Relaxed structures: LaLuO3

In LaLuO3, a fraction x of the La atoms was replaced by Y. Every composition used one cell of 20 atoms with 4 of these sites, and the atoms and the lattice relaxed.

LaLuO3 (Pnma), relaxed in PBEsol (VASP):
{"group": "Pnma", "cell": {"a": 5.983, "b": 8.335, "c": 5.787}, "sites": [["La", "4c", 0.0506, 0.25, 0.4842], ["Lu", "4a", 0, 0, 0], ["O", "4c", 0.0529, 0.75, 0.1235], ["O", "8d", 0.1968, 0.5659, 0.6952]]}

YLuO3 (Pnma), relaxed in PBEsol (VASP):
{"group": "Pnma", "cell": {"a": 5.83, "b": 8.228, "c": 5.551}, "sites": [["Lu", "4a", 0, 0, 0], ["O", "4c", 0.0762, 0.75, 0.1483], ["O", "8d", 0.1911, 0.5795, 0.6874], ["Y", "4c", 0.0576, 0.25, 0.4779]]}
